Relaxed structures: NbV4Co

In NbV4Co, every Co atom was replaced by Ni, Rh or Ir. Each began in the structure of NbV4Co, and the atoms and the lattice relaxed within its symmetry.

NbV4Co (F-43m), spin-polarized, relaxed in r2SCAN (our DFT code):
{"group": "F-43m", "cell": {"a": 6.962}, "sites": [["Co", "4c", 0.25, 0.25, 0.25], ["Nb", "4a", 0, 0, 0], ["V", "16e", 0.1263, 0.1263, 0.6263]]}

NbV4Co (F-43m), spin-polarized, relaxed in optPBE-vdW (VASP):
{"group": "F-43m", "cell": {"a": 6.988}, "sites": [["Co", "4c", 0.25, 0.25, 0.25], ["Nb", "4a", 0, 0, 0], ["V", "16e", 0.1257, 0.1257, 0.6257]]}

NbV4Co (F-43m), spin-polarized, relaxed in r2SCAN+rVV10 (our DFT code):
{"group": "F-43m", "cell": {"a": 6.942}, "sites": [["Co", "4c", 0.25, 0.25, 0.25], ["Nb", "4a", 0, 0, 0], ["V", "16e", 0.1263, 0.1263, 0.6263]]}

NbV4Ni (F-43m), relaxed in PBEsol (our DFT code):
{"group": "F-43m", "cell": {"a": 6.896}, "sites": [["Nb", "4a", 0, 0, 0], ["Ni", "4c", 0.25, 0.25, 0.25], ["V", "16e", 0.1262, 0.1262, 0.6262]]}

NbV4Ni (F-43m), relaxed in optPBE-vdW (VASP):
{"group": "F-43m", "cell": {"a": 6.996}, "sites": [["Nb", "4a", 0, 0, 0], ["Ni", "4c", 0.25, 0.25, 0.25], ["V", "16e", 0.1262, 0.1262, 0.6262]]}

NbV4Ni (F-43m), relaxed in r2SCAN+rVV10 (our DFT code):
{"group": "F-43m", "cell": {"a": 6.927}, "sites": [["Nb", "4a", 0, 0, 0], ["Ni", "4c", 0.25, 0.25, 0.25], ["V", "16e", 0.1262, 0.1262, 0.6262]]}

NbV4Rh (F-43m), relaxed in PBEsol (our DFT code):
{"group": "F-43m", "cell": {"a": 6.938}, "sites": [["Nb", "4a", 0, 0, 0], ["Rh", "4c", 0.25, 0.25, 0.25], ["V", "16e", 0.1255, 0.1255, 0.6255]]}

NbV4Rh (F-43m), relaxed in optPBE-vdW (VASP):
{"group": "F-43m", "cell": {"a": 7.033}, "sites": [["Nb", "4a", 0, 0, 0], ["Rh", "4c", 0.25, 0.25, 0.25], ["V", "16e", 0.1255, 0.1255, 0.6255]]}

NbV4Rh (F-43m), relaxed in r2SCAN+rVV10 (our DFT code):
{"group": "F-43m", "cell": {"a": 6.969}, "sites": [["Nb", "4a", 0, 0, 0], ["Rh", "4c", 0.25, 0.25, 0.25], ["V", "16e", 0.1254, 0.1254, 0.6254]]}

NbV4Ir (F-43m), relaxed in PBEsol (our DFT code):
{"group": "F-43m", "cell": {"a": 6.923}, "sites": [["Ir", "4c", 0.25, 0.25, 0.25], ["Nb", "4a", 0, 0, 0], ["V", "16e", 0.1253, 0.1253, 0.6253]]}

NbV4Ir (F-43m), relaxed in optPBE-vdW (VASP):
{"group": "F-43m", "cell": {"a": 7.015}, "sites": [["Ir", "4c", 0.25, 0.25, 0.25], ["Nb", "4a", 0, 0, 0], ["V", "16e", 0.1253, 0.1253, 0.6253]]}

NbV4Ir (F-43m), relaxed in r2SCAN+rVV10 (our DFT code):
{"group": "F-43m", "cell": {"a": 6.95}, "sites": [["Ir", "4c", 0.25, 0.25, 0.25], ["Nb", "4a", 0, 0, 0], ["V", "16e", 0.1252, 0.1252, 0.6252]]}

NbV4Ir (F-43m), held on the lattice of NbV4Co, relaxed in r2SCAN (our DFT code):
{"group": "F-43m", "cell": {"a": 6.962}, "sites": [["Ir", "4c", 0.25, 0.25, 0.25], ["Nb", "4a", 0, 0, 0], ["V", "16e", 0.1252, 0.1252, 0.6252]]}

NbV4Ir (F-43m), held on the lattice of NbV4Co, relaxed in PBEsol (our DFT code):
{"group": "F-43m", "cell": {"a": 6.89}, "sites": [["Ir", "4c", 0.25, 0.25, 0.25], ["Nb", "4a", 0, 0, 0], ["V", "16e", 0.1253, 0.1253, 0.6253]]}

NbV4Ir (F-43m), held on the lattice of NbV4Co, relaxed in optPBE-vdW (VASP):
{"group": "F-43m", "cell": {"a": 6.988}, "sites": [["Ir", "4c", 0.25, 0.25, 0.25], ["Nb", "4a", 0, 0, 0], ["V", "16e", 0.1253, 0.1253, 0.6253]]}

NbV4Ir (F-43m), held on the lattice of NbV4Co, relaxed in r2SCAN+rVV10 (our DFT code):
{"group": "F-43m", "cell": {"a": 6.942}, "sites": [["Ir", "4c", 0.25, 0.25, 0.25], ["Nb", "4a", 0, 0, 0], ["V", "16e", 0.1252, 0.1252, 0.6252]]}
